Computed properties of Cu2Ge3O8 (C2/m)

The starting structure is a calculated one from the Alexandria database (agm003353590).

How was it computed?
We optimised the atoms and lattice with plane-wave HSE06 in our DFT code, keeping the symmetry. For comparison we relaxed it with r2SCAN (our DFT code) and the machine-learned potential MACE-MPA-0.

Computing times, on virtual CPUs of a shared Intel Xeon server
Method | k-points | One run
HSE06 (our DFT code) | 3×3×3 | 4.6 min on 1 CPU
r2SCAN (our DFT code) | 5×5×5 | 2.3 min on 2 CPUs
r2SCAN+D3(BJ) (our DFT code) | 5×5×5 | 2.3 min on 1 CPU
mBEEF (VASP) | 5×5×5 | not given
MACE-MPA-0 | n/a | under 1 s on 1 CPU
One run is the wall time to compute the 13-atom cell from scratch, at fixed geometry with those k-points, plus any analysis of its bands, orbitals and charges, which differs between methods. Semilocal runs correct the energies, forces and stresses of HSE06 (our DFT code) for a coarse k-mesh, and a single run's time leaves them out.

The HSE06 k-mesh is coarse, which can put its gap about 0.05 eV off. Bulk Cu2Ge3O8 was computed with parallel spins. At its relaxed geometry under PBEsol, the lower of two antiparallel starts ends about 25 meV per magnetic atom lower, so the moment, gap and stability given are not the ground state's. That test may not hold for HSE06, which finds much larger moments.

What does the calculation predict?
Property | HSE06 | r2SCAN | MACE-MPA-0
Band gap (eV) | 3.54 | 0.78 | n/a
Formation energy (eV/atom) | −1.349 | −1.414 | −1.372
Spin moment per atom (μB) | 0.15 | 0.15 | n/a
Volume per atom (Å³) | 10.30 | 10.30 | 10.79
Bulk modulus (GPa) | n/a | n/a | 129
Harmonic-mean electron mass (m_e) | n/a | 3.817 | n/a

PBEsol+DMFT in the program w2dynamics has no result, as its Monte Carlo chains kept copper's hole in too low an orbital.

What is known of its stability?
At 0 K, PBEsol in our DFT code finds no imaginary vibration at the zone centre.

Where are the atoms?
{"space_group": "C2/m (No. 12)", "abc_angstrom": [9.815, 5.627, 4.943], "angles": [90, 101.23, 90], "sites": [["O", "4i", 0.0951, 0, 0.3633], ["O", "4i", 0.604, 0, 0.3932], ["O", "8j", 0.3837, 0.2737, 0.1321], ["Cu", "4i", 0.7195, 0, 0.0689], ["Ge", "2a", 0, 0, 0], ["Ge", "4h", 0, 0.2614, 0.5]]}